Relaxed structures: Ca4HfNb3N8

One point defect at a time was put into Ca4HfNb3N8: Ca vacancy (site 1 of 2); Nb-on-Ca antisite (site 1 of 2); Nb vacancy. The perfect cell has 32 atoms. Its lattice was held, and the atoms relaxed.

Ca4HfNb3N8 (R-3m), relaxed in PBEsol:
{"group": "R-3m", "cell": {"a": 6.349, "c": 16.548}, "sites": [["Ca", "3a", 0, 0, 0], ["Ca", "9e", 0, 0.5, 0], ["Hf", "3b", 0, 0, 0.5], ["N", "6c", 0, 0, 0.2384], ["N", "18h", 0.0048, 0.5024, 0.7619], ["Nb", "9d", 0, 0.5, 0.5]]}

A neutral Ca vacancy (site 1 of 2) in Ca4HfNb3N8 (R-3m), 32-atom cell, relaxed in r2SCAN:
{"group": "R-3m", "cell": {"a": 6.397, "c": 33.315}, "sites": [["Ca", "3b", 0, 0, 0.5], ["Ca", "9d", 0, 0.5, 0.5], ["Ca", "9e", 0, 0.5, 0], ["Hf", "6c", 0, 0, 0.2489], ["N", "6c", 0, 0, 0.1188], ["N", "6c", 0, 0, 0.3804], ["N", "18h", 0.0008, 0.5004, 0.6165], ["N", "18h", 0.0064, 0.5032, 0.119], ["Nb", "18h", 0.0062, 0.5031, 0.7489]]}

A neutral Ca vacancy (site 1 of 2) in Ca4HfNb3N8 (R-3m), 32-atom cell, relaxed in PBEsol:
{"group": "R-3m", "cell": {"a": 6.349, "c": 33.096}, "sites": [["Ca", "3b", 0, 0, 0.5], ["Ca", "9d", 0, 0.5, 0.5], ["Ca", "9e", 0, 0.5, 0], ["Hf", "6c", 0, 0, 0.249], ["N", "6c", 0, 0, 0.119], ["N", "6c", 0, 0, 0.3803], ["N", "18h", 0.0018, 0.5009, 0.6169], ["N", "18h", 0.0069, 0.5034, 0.1191], ["Nb", "18h", 0.0057, 0.5028, 0.749]]}

A neutral Nb-on-Ca antisite (site 1 of 2) in Ca4HfNb3N8 (R-3m), 32-atom cell, relaxed in r2SCAN:
{"group": "R-3m", "cell": {"a": 6.397, "c": 33.315}, "sites": [["Ca", "3b", 0, 0, 0.5], ["Ca", "9d", 0, 0.5, 0.5], ["Ca", "9e", 0, 0.5, 0], ["Hf", "6c", 0, 0, 0.2513], ["N", "6c", 0, 0, 0.1178], ["N", "6c", 0, 0, 0.3804], ["N", "18h", 0.0015, 0.5007, 0.1178], ["N", "18h", 0.0121, 0.5061, 0.6219], ["Nb", "3a", 0, 0, 0], ["Nb", "18h", 0.0021, 0.5011, 0.7482]]}

A neutral Nb-on-Ca antisite (site 1 of 2) in Ca4HfNb3N8 (R-3m), 32-atom cell, relaxed in PBEsol:
{"group": "R-3m", "cell": {"a": 6.349, "c": 33.096}, "sites": [["Ca", "3b", 0, 0, 0.5], ["Ca", "9d", 0, 0.5, 0.5], ["Ca", "9e", 0, 0.5, 0], ["Hf", "6c", 0, 0, 0.2517], ["N", "6c", 0, 0, 0.1179], ["N", "6c", 0, 0, 0.3802], ["N", "18h", 0.0023, 0.5011, 0.1179], ["N", "18h", 0.0137, 0.5068, 0.6224], ["Nb", "3a", 0, 0, 0], ["Nb", "18h", 0.0013, 0.5006, 0.7483]]}

A neutral Nb vacancy in Ca4HfNb3N8 (R-3m), 32-atom cell, relaxed in r2SCAN:
{"group": "C2", "cell": {"a": 11.079, "b": 6.397, "c": 11.703, "beta": 108.4}, "sites": [["Ca", "4c", 0.0051, 0.4886, 0.7668], ["Ca", "4c", 0.007, 0.9957, 0.2407], ["Ca", "4c", 0.2424, 0.2561, 0.2358], ["Ca", "4c", 0.2484, 0.2482, 0.7519], ["Hf", "2a", 0, 0.7299, 0], ["Hf", "2b", 0, 0.2435, 0.5], ["N", "4c", 0.1126, 0.9909, 0.6025], ["N", "4c", 0.1244, 0.5013, 0.602], ["N", "4c", 0.127, 0.5226, 0.1146], ["N", "4c", 0.1294, 0.7396, 0.3963], ["N", "4c", 0.1337, 0.256, 0.3947], ["N", "4c", 0.1338, 0.7508, 0.8941], ["N", "4c", 0.1345, 0.2249, 0.8835], ["N", "4c", 0.1386, 0.989, 0.1114], ["Nb", "2b", 0, 0.7651, 0.5], ["Nb", "4c", 0.2318, 0.025, 0.9935], ["Nb", "4c", 0.236, 0.5007, 0.4972]]}

A neutral Nb vacancy in Ca4HfNb3N8 (R-3m), 32-atom cell, relaxed in PBEsol (doubtful: this method may have relaxed the cell to another structure than the given one):
{"group": "C2", "cell": {"a": 10.996, "b": 6.349, "c": 11.625, "beta": 108.38}, "sites": [["Ca", "4c", 0.0024, 0.4897, 0.7661], ["Ca", "4c", 0.0037, 0.9969, 0.2429], ["Ca", "4c", 0.2432, 0.2521, 0.2374], ["Ca", "4c", 0.2485, 0.2509, 0.7508], ["Hf", "2a", 0, 0.7488, 0], ["Hf", "2b", 0, 0.2452, 0.5], ["N", "4c", 0.1193, 0.9922, 0.6029], ["N", "4c", 0.1193, 0.5045, 0.6034], ["N", "4c", 0.1313, 0.5211, 0.1099], ["N", "4c", 0.1314, 0.7425, 0.3957], ["N", "4c", 0.1333, 0.7495, 0.8929], ["N", "4c", 0.1339, 0.9864, 0.1113], ["N", "4c", 0.1346, 0.2501, 0.3941], ["N", "4c", 0.1361, 0.23, 0.8851], ["Nb", "2b", 0, 0.7439, 0.5], ["Nb", "4c", 0.2388, 0.0256, 0.9927], ["Nb", "4c", 0.246, 0.4982, 0.4957]]}
